Orthorhombic Ti2MoVSi4 from first principles

This crystal was modelled from Ti2TaVSi4 (Pmm2; itself made from TiSi by substitution) by replacing Ta by Mo.

Method
r2SCAN: meta-GGA DFT (VASP), gave the structure
PBEsol: plane-wave DFT (Quantum ESPRESSO), relaxed for itself
PET-OMAD-S: machine-learned potential, relaxed for itself
revTPSS: meta-GGA DFT (VASP), relaxed for itself

Computing times, on virtual CPUs of a shared Intel Xeon server
Method | k-points | One run
r2SCAN (VASP) | 11×5×9 | not given
r2SCAN (GPAW) | 11×5×9 | 3.3 min on 8 CPUs
PBEsol (Quantum ESPRESSO) | 11×5×9 | not given
revTPSS (VASP) | 11×5×9 | not given
PET-OMAD-S | n/a | under 1 s on 1 CPU
One run is the wall time to compute the 8-atom cell from scratch, at fixed geometry with those k-points, plus any analysis of its bands, orbitals and charges, which differs between methods.

A machine-learned potential finds that this structure, once disturbed, distorts and gains at least 35 meV per atom. The density of states is a broadened average over interpolated bands, and can be 20% or more from the value at the Fermi level itself.

Structure
data_Ti2MoVSi4
_symmetry_space_group_name_H-M 'Pmmm'
_symmetry_Int_Tables_number 47
_cell_length_a 3.445
_cell_length_b 4.391
_cell_length_c 7.415
_cell_angle_alpha 90
_cell_angle_beta 90
_cell_angle_gamma 90
loop_
_atom_site_label
_atom_site_fract_x
_atom_site_fract_y
_atom_site_fract_z
Si1 0 0 0.2454
Si2 0.5 0.5 0.2453
Ti1 0 0.5 0.5
Ti2 0.5 0 0
V1 0 0.5 0
Mo1 0.5 0 0.5

Properties
Property | r2SCAN | PBEsol | PET-OMAD-S | revTPSS
Formation energy (eV/atom) | −0.369 | −0.460 | −0.457 | −0.498
Volume per atom (Å³) | 14.02 | 13.79 | 13.81 | 13.79
Density of states at E_F (states/eV per atom) | 0.55 | 0.61 | n/a | 0.62

It has no band gap in r2SCAN, and the states at the Fermi level are mainly Ti d and V d.

Stability
At 0 K, PET-OMAD-S finds it unstable, with imaginary vibration at the zone centre (down to 91i cm⁻¹).